Relaxed structures: Y4InSe3

In Y4InSe3, one Se atom in 15 (site 2 of 2) was replaced by P or S. All runs used one cell of 40 atoms, in which the atoms and the lattice relaxed.

P substituting for Se (site 2 of 2) in Y4InSe3 (I4/mmm), 1 in 15, relaxed in r2SCAN:
{"group": "I-4", "cell": {"a": 13.169, "c": 11.785}, "sites": [["In", "2c", 0, 0.5, 0.25], ["In", "8g", 0.1, 0.7998, 0.7502], ["P", "2b", 0, 0, 0.5], ["Se", "2a", 0, 0, 0], ["Se", "2d", 0, 0.5, 0.75], ["Se", "8g", 0.1003, 0.3006, 0.4999], ["Se", "8g", 0.1003, 0.7995, 0.2495], ["Se", "8g", 0.1015, 0.3006, 0.0002], ["Y", "4e", 0, 0, 0.2568], ["Y", "4f", 0, 0.5, 0.5023], ["Y", "8g", 0.0959, 0.8082, 0.497], ["Y", "8g", 0.0996, 0.8003, 0.002], ["Y", "8g", 0.1001, 0.3001, 0.7506], ["Y", "8g", 0.1002, 0.2999, 0.2496]]}

P substituting for Se (site 2 of 2) in Y4InSe3 (I4/mmm), 1 in 15, relaxed in PBEsol:
{"group": "I-4", "cell": {"a": 12.988, "c": 11.602}, "sites": [["In", "2c", 0, 0.5, 0.25], ["In", "8g", 0.1, 0.7998, 0.7504], ["P", "2b", 0, 0, 0.5], ["Se", "2a", 0, 0, 0], ["Se", "2d", 0, 0.5, 0.75], ["Se", "8g", 0.1001, 0.7997, 0.2498], ["Se", "8g", 0.1003, 0.3005, 0.4998], ["Se", "8g", 0.1019, 0.3007, 0.0001], ["Y", "4e", 0, 0, 0.256], ["Y", "4f", 0, 0.5, 0.5055], ["Y", "8g", 0.0962, 0.8077, 0.4944], ["Y", "8g", 0.0994, 0.8002, 0.0054], ["Y", "8g", 0.1, 0.3001, 0.7504], ["Y", "8g", 0.1002, 0.3, 0.2496]]}

P substituting for Se (site 2 of 2) in Y4InSe3 (I4/mmm), 1 in 15, relaxed in HSE06:
{"group": "I-4", "cell": {"a": 13.144, "c": 11.75}, "sites": [["In", "2c", 0, 0.5, 0.25], ["In", "8g", 0.1, 0.7998, 0.7502], ["P", "2b", 0, 0, 0.5], ["Se", "2a", 0, 0, 0], ["Se", "2d", 0, 0.5, 0.75], ["Se", "8g", 0.1002, 0.3006, 0.4999], ["Se", "8g", 0.1003, 0.7995, 0.2495], ["Se", "8g", 0.1016, 0.3006, 0.0002], ["Y", "4e", 0, 0, 0.2568], ["Y", "4f", 0, 0.5, 0.5027], ["Y", "8g", 0.0959, 0.8082, 0.4967], ["Y", "8g", 0.0996, 0.8002, 0.0025], ["Y", "8g", 0.1001, 0.3001, 0.7505], ["Y", "8g", 0.1002, 0.2999, 0.2496]]}

S substituting for Se (site 2 of 2) in Y4InSe3 (I4/mmm), 1 in 15, relaxed in r2SCAN:
{"group": "I-4", "cell": {"a": 13.152, "c": 11.777}, "sites": [["In", "2c", 0, 0.5, 0.25], ["In", "8g", 0.0997, 0.8002, 0.7498], ["S", "2b", 0, 0, 0.5], ["Se", "2a", 0, 0, 0], ["Se", "2d", 0, 0.5, 0.75], ["Se", "8g", 0.0998, 0.8001, 0.2501], ["Se", "8g", 0.1001, 0.2999, 0.5001], ["Se", "8g", 0.1017, 0.3005, 0.0001], ["Y", "4e", 0, 0, 0.2543], ["Y", "4f", 0, 0.5, 0.5022], ["Y", "8g", 0.0972, 0.8055, 0.4977], ["Y", "8g", 0.0996, 0.7998, 0.0021], ["Y", "8g", 0.1002, 0.3, 0.2498], ["Y", "8g", 0.1002, 0.2999, 0.7504]]}

S substituting for Se (site 2 of 2) in Y4InSe3 (I4/mmm), 1 in 15, relaxed in PBEsol:
{"group": "I-4", "cell": {"a": 12.969, "c": 11.596}, "sites": [["In", "2c", 0, 0.5, 0.25], ["In", "8g", 0.0998, 0.8001, 0.75], ["S", "2b", 0, 0, 0.5], ["Se", "2a", 0, 0, 0], ["Se", "2d", 0, 0.5, 0.75], ["Se", "8g", 0.0998, 0.8001, 0.2502], ["Se", "8g", 0.1001, 0.3, 0.5], ["Se", "8g", 0.1022, 0.3007, 0.0001], ["Y", "4e", 0, 0, 0.2546], ["Y", "4f", 0, 0.5, 0.5056], ["Y", "8g", 0.0971, 0.8059, 0.4947], ["Y", "8g", 0.0993, 0.7997, 0.0056], ["Y", "8g", 0.1002, 0.2999, 0.7503], ["Y", "8g", 0.1002, 0.2999, 0.2498]]}

S substituting for Se (site 2 of 2) in Y4InSe3 (I4/mmm), 1 in 15, relaxed in HSE06:
{"group": "I-4", "cell": {"a": 13.126, "c": 11.742}, "sites": [["In", "2c", 0, 0.5, 0.25], ["In", "8g", 0.0997, 0.8001, 0.7499], ["S", "2b", 0, 0, 0.5], ["Se", "2a", 0, 0, 0], ["Se", "2d", 0, 0.5, 0.75], ["Se", "8g", 0.0998, 0.8001, 0.2501], ["Se", "8g", 0.1001, 0.3, 0.5001], ["Se", "8g", 0.1018, 0.3005, 0.0002], ["Y", "4e", 0, 0, 0.2542], ["Y", "4f", 0, 0.5, 0.5027], ["Y", "8g", 0.0972, 0.8056, 0.4973], ["Y", "8g", 0.0996, 0.7998, 0.0026], ["Y", "8g", 0.1002, 0.3, 0.2498], ["Y", "8g", 0.1002, 0.2999, 0.7504]]}
